Relaxed structures: NbCu2

Films of NbCu2 with (10-10) faces were cut to different thicknesses. Each has the bulk's composition, and bare surfaces. The in-plane lattice was held at the bulk's, and all atoms relaxed.

The (10-10) surface of NbCu2 (P63/mmc), 4.2 Å film, relaxed in r2SCAN:
12
Lattice="4.8567 0 0 0 7.9584 0 0 0 15.8246" pbc="T T F"
Cu 2.428 1.99 6.564
Nb 0 0.558 6.836
Nb 0 3.421 6.836
Cu 1.212 5.969 7.079
Cu 3.644 5.969 7.079
Cu 2.428 0 7.912
Cu 2.428 3.979 7.912
Cu 1.212 1.99 8.746
Cu 3.644 1.99 8.746
Nb 0 4.538 8.988
Nb 0 7.4 8.988
Cu 2.428 5.969 9.26

The (10-10) surface of NbCu2 (P63/mmc), 4.2 Å film, relaxed in PBEsol:
12
Lattice="4.8292 0 0 0 7.9036 0 0 0 15.8246" pbc="T T F"
Cu 2.415 1.976 6.552
Nb 0 0.56 6.836
Nb 0 3.391 6.836
Cu 1.204 5.928 7.082
Cu 3.625 5.928 7.082
Cu 2.415 0 7.912
Cu 2.415 3.952 7.912
Cu 1.204 1.976 8.743
Cu 3.625 1.976 8.743
Nb 0 4.512 8.989
Nb 0 7.343 8.989
Cu 2.415 5.928 9.273

The (10-10) surface of NbCu2 (P63/mmc), 8.4 Å film, relaxed in r2SCAN:
24
Lattice="4.8567 0 0 0 7.9584 0 0 0 20.0069" pbc="T T F"
Cu 2.428 1.99 6.493
Nb 0 0.572 6.748
Nb 0 3.407 6.748
Cu 1.179 5.969 7.138
Cu 3.677 5.969 7.138
Cu 2.428 0.004 7.853
Cu 2.428 3.975 7.853
Cu 1.222 1.99 8.695
Cu 3.635 1.99 8.695
Nb 0 4.408 9.236
Nb 0 7.53 9.236
Cu 2.428 5.969 9.253
Nb 2.428 0.429 10.771
Cu 0 1.99 10.754
Nb 2.428 3.55 10.771
Cu 1.206 5.969 11.312
Cu 3.65 5.969 11.312
Cu 0 3.983 12.154
Cu 0 7.954 12.154
Cu 1.249 1.99 12.869
Cu 3.608 1.99 12.869
Nb 2.428 4.551 13.259
Nb 2.428 7.386 13.259
Cu 0 5.969 13.514

The (10-10) surface of NbCu2 (P63/mmc), 8.4 Å film, relaxed in PBEsol:
24
Lattice="4.8292 0 0 0 7.9036 0 0 0 20.0069" pbc="T T F"
Cu 2.415 1.976 6.488
Nb 0 0.584 6.769
Nb 0 3.367 6.769
Cu 1.172 5.928 7.14
Cu 3.657 5.928 7.14
Cu 2.415 0.009 7.867
Cu 2.415 3.943 7.867
Cu 1.214 1.976 8.708
Cu 3.615 1.976 8.708
Nb 0 4.391 9.242
Nb 0 7.464 9.242
Cu 2.415 5.928 9.25
Nb 2.415 0.439 10.765
Cu 0 1.976 10.757
Nb 2.415 3.513 10.765
Cu 1.201 5.928 11.299
Cu 3.629 5.928 11.299
Cu 0 3.961 12.14
Cu 0 7.895 12.14
Cu 1.243 1.976 12.867
Cu 3.586 1.976 12.867
Nb 2.415 4.536 13.238
Nb 2.415 7.319 13.238
Cu 0 5.928 13.519

The (10-10) surface of NbCu2 (P63/mmc), 12.5 Å film, relaxed in r2SCAN:
36
Lattice="4.8567 0 0 0 7.9584 0 0 0 24.1892" pbc="T T F"
Cu 2.428 1.99 6.446
Nb 0 0.525 6.732
Nb 0 3.455 6.732
Cu 1.181 5.969 7.129
Cu 3.676 5.969 7.129
Cu 2.428 3.981 7.825
Cu 2.428 7.957 7.825
Cu 1.218 1.99 8.636
Cu 3.638 1.99 8.636
Nb 0 4.399 9.24
Nb 0 7.539 9.24
Cu 2.428 5.969 9.26
Nb 2.428 0.441 10.672
Cu 0 1.99 10.702
Nb 2.428 3.538 10.672
Cu 1.23 5.969 11.351
Cu 3.627 5.969 11.351
Cu 0 0 12.095
Cu 0 3.979 12.095
Cu 1.23 1.99 12.838
Cu 3.627 1.99 12.838
Nb 2.428 4.42 13.518
Cu 0 5.969 13.487
Nb 2.428 7.518 13.518
Nb 0 0.419 14.949
Cu 2.428 1.99 14.929
Nb 0 3.56 14.949
Cu 1.218 5.969 15.553
Cu 3.638 5.969 15.553
Cu 2.428 0.001 16.364
Cu 2.428 3.978 16.364
Cu 1.181 1.99 17.06
Cu 3.676 1.99 17.06
Nb 0 4.504 17.458
Nb 0 7.434 17.458
Cu 2.428 5.969 17.744

The (10-10) surface of NbCu2 (P63/mmc), 12.5 Å film, relaxed in PBEsol:
36
Lattice="4.8292 0 0 0 7.9036 0 0 0 24.1892" pbc="T T F"
Cu 2.415 1.976 6.458
Nb 0 0.547 6.765
Nb 0 3.405 6.765
Cu 1.172 5.928 7.145
Cu 3.657 5.928 7.145
Cu 2.415 0.002 7.853
Cu 2.415 3.949 7.853
Cu 1.212 1.976 8.665
Cu 3.617 1.976 8.665
Nb 0 4.38 9.262
Cu 2.415 5.928 9.272
Nb 0 7.475 9.262
Nb 2.415 0.432 10.685
Cu 0 1.976 10.711
Nb 2.415 3.519 10.685
Cu 1.224 5.928 11.353
Cu 3.605 5.928 11.353
Cu 0 0 12.095
Cu 0 3.952 12.095
Cu 1.224 1.976 12.836
Cu 3.605 1.976 12.836
Nb 2.415 4.384 13.504
Cu 0 5.928 13.478
Nb 2.415 7.471 13.504
Nb 0 0.428 14.927
Cu 2.415 1.976 14.917
Nb 0 3.523 14.927
Cu 1.212 5.928 15.524
Cu 3.617 5.928 15.524
Cu 2.415 3.954 16.336
Cu 2.415 7.901 16.336
Cu 1.172 1.976 17.044
Cu 3.657 1.976 17.044
Nb 0 4.499 17.424
Nb 0 7.357 17.424
Cu 2.415 5.928 17.731
